Relaxed structures: SiSn

In SiSn, one Si atom in 16 (site 4 of 4) was replaced by B, Al or P. All runs used one cell of 32 atoms, in which the atoms and the lattice relaxed.

SiSn (P1), relaxed in r2SCAN:
32
Lattice="7.0176 -6.3506 0.0127 5.7559 2.1181 7.2856 -8.2808 -2.1174 7.259" pbc="T T T"
Sn 5.061 -4.235 0.918
Sn 0.791 -2.117 1.4
Si 1.24 -4.234 2.921
Si 1.241 0 2.921
Sn 3.81 -4.231 3.362
Si 4.657 -6.349 4.571
Si 4.658 -2.114 4.572
Si -0.028 -4.235 4.994
Si 6.991 -2.117 5.007
Si -0.027 -0.001 4.994
Si 0.551 -6.352 6.175
Si 7.57 -4.234 6.188
Si 0.552 -2.118 6.175
Sn 3.112 -6.351 6.61
Sn -3.906 -4.235 6.597
Sn 10.13 -4.234 6.623
Sn 3.112 -2.117 6.61
Sn 3.798 -4.235 8.191
Sn -3.22 -2.118 8.177
Sn 3.799 0 8.191
Sn -0.471 -6.351 8.672
Sn 6.547 -4.233 8.685
Sn -0.471 -2.117 8.672
Si -0.022 -4.234 10.193
Si -0.022 0.001 10.193
Sn 2.547 -4.231 10.634
Sn -4.471 -2.114 10.621
Sn 2.548 0.003 10.634
Si 3.395 -6.348 11.844
Si 3.395 -2.114 11.844
Si -1.29 0 12.266
Si -0.711 -2.117 13.447

B substituting for Si (site 4 of 4) in SiSn (P1), 1 in 16, relaxed in r2SCAN:
32
Lattice="7.0081 -6.2349 0.0376 5.7723 2.0774 7.2495 -8.2422 -2.0771 7.1741" pbc="T T T"
Sn 5.037 -4.151 1.02
Sn 0.869 -2.288 1.55
B 1.248 -4.156 2.94
Si 1.24 -0.03 2.899
Sn 3.537 -4.156 3.333
Si 4.646 -6.192 4.514
Si 4.646 -2.132 4.535
Si 0.126 -4.154 4.709
Si 6.98 -2.098 4.998
Si -0.033 0.036 4.957
Si 0.579 -6.196 6.073
Si 0.554 -2.095 6.056
Si 7.56 -4.14 6.246
Sn -3.857 -4.19 6.471
Sn 3.125 -6.226 6.554
Sn 10.129 -4.15 6.605
Sn 3.092 -2.049 6.552
Sn -3.18 -2.099 8.12
Sn 3.9 -4.131 8.156
Sn 3.919 0.002 8.179
Sn -0.446 -6.248 8.568
Sn -0.436 -2.069 8.56
Sn 6.618 -3.945 8.804
Si 0.003 -4.162 10.109
Si 0.001 0.031 10.103
Sn 2.559 -4.154 10.54
Sn -4.451 -2.083 10.546
Sn 2.554 -0.005 10.555
Si 3.52 -2.083 11.723
Si 3.459 -6.227 11.774
Si -1.225 -0.019 12.189
Si -0.669 -2.116 13.404

B substituting for Si (site 4 of 4) in SiSn (P1), 1 in 16, relaxed in LDA:
32
Lattice="6.9327 -6.1639 0.0377 5.7108 2.0539 7.1541 -8.153 -2.0535 7.0786" pbc="T T T"
Sn 4.985 -4.102 1.015
Sn 0.867 -2.269 1.534
B 1.238 -4.109 2.892
Si 1.225 -0.031 2.858
Sn 3.486 -4.109 3.292
Si 4.597 -6.119 4.447
Si 4.597 -2.114 4.473
Si 0.137 -4.106 4.635
Si 6.906 -2.077 4.941
Si -0.033 0.04 4.897
Si 0.573 -6.12 5.989
Si 0.541 -2.074 5.971
Si 7.476 -4.093 6.176
Sn -3.815 -4.148 6.379
Sn 3.093 -6.156 6.469
Sn 10.022 -4.101 6.519
Sn 3.053 -2.019 6.466
Sn 3.862 -4.08 8.046
Sn -3.15 -2.082 8.014
Sn 3.887 0.004 8.073
Sn -0.437 -6.176 8.449
Sn -0.433 -2.048 8.441
Sn 6.549 -3.892 8.693
Si 0 -4.114 9.974
Si -0.004 0.031 9.964
Sn 2.527 -4.104 10.401
Sn -4.407 -2.059 10.414
Sn 2.52 -0.007 10.417
Si 3.43 -6.152 11.616
Si 3.494 -2.059 11.563
Si -1.205 -0.02 12.037
Si -0.664 -2.094 13.235

Al substituting for Si (site 4 of 4) in SiSn (P1), 1 in 16, relaxed in r2SCAN:
32
Lattice="7.0644 -6.2977 0.0304 5.8106 2.0981 7.3372 -8.3141 -2.0956 7.2741" pbc="T T T"
Sn 5.124 -4.194 0.984
Sn 0.807 -2.096 1.357
Si 1.25 -0.018 2.916
Al 1.23 -4.201 2.952
Sn 3.835 -4.204 3.418
Si 4.742 -6.3 4.607
Si 4.734 -2.107 4.611
Si 7.061 -2.085 5.043
Si 0.009 -0.031 5.003
Si -0.062 -4.197 5.084
Si 0.554 -6.296 6.222
Si 7.627 -4.22 6.204
Si 0.577 -2.111 6.236
Sn 3.128 -6.296 6.61
Sn -3.965 -4.193 6.631
Sn 3.152 -2.101 6.642
Sn 10.186 -4.177 6.664
Sn -3.194 -2.083 8.232
Sn 3.891 -4.22 8.252
Sn 3.867 0.023 8.257
Sn -0.436 -6.301 8.717
Sn 6.644 -4.206 8.685
Sn -0.438 -2.092 8.724
Si 0.016 -4.197 10.243
Si 0.002 0.013 10.225
Sn 2.59 -4.186 10.688
Sn -4.494 -2.108 10.664
Sn 2.574 0 10.697
Si 3.448 -6.298 11.912
Si 3.428 -2.095 11.964
Si -1.271 0.018 12.296
Si -0.703 -2.064 13.496

Al substituting for Si (site 4 of 4) in SiSn (P1), 1 in 16, relaxed in LDA:
32
Lattice="6.9863 -6.2292 0.0292 5.7467 2.0767 7.247 -8.223 -2.0728 7.1845" pbc="T T T"
Sn 5.066 -4.15 0.975
Sn 0.799 -2.075 1.335
Al 1.207 -4.154 2.914
Si 1.232 -0.02 2.875
Sn 3.783 -4.157 3.381
Si 4.694 -6.232 4.547
Si 4.684 -2.083 4.551
Si 0.015 -0.032 4.945
Si -0.06 -4.15 5.029
Si 6.988 -2.059 4.983
Si 0.544 -6.228 6.146
Si 7.543 -4.171 6.122
Si 0.572 -2.087 6.162
Sn 3.091 -6.231 6.525
Sn -3.924 -4.149 6.552
Sn 10.073 -4.129 6.582
Sn 3.12 -2.082 6.563
Sn -3.157 -2.061 8.132
Sn 3.853 -4.18 8.15
Sn 3.822 0.023 8.157
Sn -0.43 -6.231 8.608
Sn 6.578 -4.156 8.572
Sn -0.431 -2.066 8.615
Si 0.014 -4.149 10.112
Si 0 0.02 10.095
Sn -4.451 -2.085 10.535
Sn 2.559 -4.138 10.557
Sn 2.541 0.001 10.569
Si 3.412 -6.228 11.762
Si 3.39 -2.07 11.817
Si -1.254 0.021 12.145
Si -0.698 -2.039 13.327

P substituting for Si (site 4 of 4) in SiSn (P1), 1 in 16, relaxed in r2SCAN:
32
Lattice="6.9754 -6.3516 0.0044 5.7124 2.1181 7.3299 -8.2365 -2.1144 7.3169" pbc="T T T"
Sn 4.993 -4.236 0.893
Sn 0.826 -2.104 1.404
P 1.216 -4.234 3
Si 1.216 0.001 2.972
Sn 3.799 -4.232 3.374
Si 4.598 -6.358 4.612
Si 4.603 -2.105 4.604
Si -0.008 -4.235 5.04
Si 6.943 -2.129 5.004
Si -0.045 0.011 5.028
Si 0.535 -6.353 6.213
Si 7.516 -4.227 6.189
Si 0.523 -2.107 6.207
Sn 10.072 -4.255 6.65
Sn -3.875 -4.222 6.622
Sn 3.09 -6.342 6.679
Sn 3.076 -2.113 6.657
Sn -3.218 -2.123 8.24
Sn 3.772 -4.213 8.257
Sn 3.78 -0.012 8.252
Sn -0.491 -6.356 8.737
Sn 6.529 -4.24 8.736
Sn -0.472 -2.106 8.732
Si -0.046 -4.233 10.256
Si -0.032 0.006 10.29
Sn 2.518 -4.237 10.703
Sn -4.454 -2.104 10.697
Sn 2.532 -0.002 10.702
Si 3.369 -6.346 11.919
Si 3.382 -2.12 11.902
Si -1.283 0.007 12.35
Si -0.72 -2.128 13.494

P substituting for Si (site 4 of 4) in SiSn (P1), 1 in 16, relaxed in LDA:
32
Lattice="6.899 -6.275 0.004 5.6515 2.0947 7.2427 -8.1446 -2.0866 7.2254" pbc="T T T"
Sn 4.938 -4.187 0.883
Sn 0.826 -2.079 1.385
Si 1.2 0.003 2.936
P 1.204 -4.18 2.955
Sn 3.754 -4.178 3.333
Si 4.554 -2.077 4.55
Si 4.548 -6.279 4.555
Si -0.002 -4.182 4.977
Si 6.87 -2.103 4.951
Si -0.043 0.013 4.973
Si 0.527 -6.274 6.137
Si 7.433 -4.176 6.118
Si 0.513 -2.08 6.13
Sn -3.829 -4.169 6.533
Sn 3.054 -6.264 6.597
Sn 9.962 -4.205 6.567
Sn 3.039 -2.085 6.575
Sn -3.179 -2.098 8.142
Sn 3.737 -4.16 8.16
Sn 3.748 -0.011 8.156
Sn -0.483 -6.277 8.624
Sn 6.465 -4.183 8.63
Sn -0.461 -2.077 8.621
Si -0.048 -4.179 10.128
Si -0.033 0.008 10.163
Sn 2.486 -4.182 10.572
Sn -4.407 -2.073 10.567
Sn 2.502 0.003 10.572
Si 3.339 -6.264 11.771
Si 3.352 -2.091 11.75
Si -1.262 0.009 12.209
Si -0.709 -2.101 13.332
